Crystal record: PtAgCu2 (P2/m)

The starting structure is that of Ag (Fm-3m), with 1/2 of the Ag replaced by Cu and 1/4 of the Ag replaced by Pt in one ordered arrangement.

The geometry is from PBEsol (GPAW, 550 eV cutoff) under symmetry constraints. Single-point runs followed with LAK (VASP). Values from the machine-learned potential SevenNet-0 follow a separate relaxation.

Computing times, on virtual CPUs of a shared server
Method | k-points | One run
PBEsol (GPAW) | 9×14×9 | 2 min on 4 CPUs
LAK (VASP) | 9×14×9 | not given
SevenNet-0 | n/a | under 1 s on 1 CPU
One run is the wall time to compute the 4-atom cell from scratch, at fixed geometry with those k-points, plus any analysis of its bands, orbitals and charges, which differs between methods.

The density of states is a broadened average over interpolated bands, and can be 20% or more from the value at the Fermi level itself. The Fermi velocity is from interpolated bands, which at times puts it 10 to 20% too low.

The crystal is monoclinic (P2/m). Its primitive cell in POSCAR format:
PtAgCu2
1.0
4.5026 0 0.0042
0 2.7642 0
-1.6339 0 4.4439
Cu Ag Pt
2 1 1
Direct
0 0 0
0 0.5 0.5
0.5 0.5 0
0.5 0 0.5

At 0 K, SevenNet-0 finds no imaginary vibration in a supercell of 64 atoms.

Formation energy (eV/atom): PBEsol gives 0.000, SevenNet-0 gives −0.010
Volume per atom (Å³): PBEsol gives 13.83, SevenNet-0 gives 14.51
Bulk modulus (GPa): SevenNet-0 gives 148
Density of states at E_F (states/eV per atom): PBEsol gives 0.34, LAK gives 0.30
Mean Fermi velocity (10⁵ m/s): PBEsol gives 7.3, LAK gives 8.2

It has no band gap in PBEsol, and the states at the Fermi level are mainly Pt d and Cu d.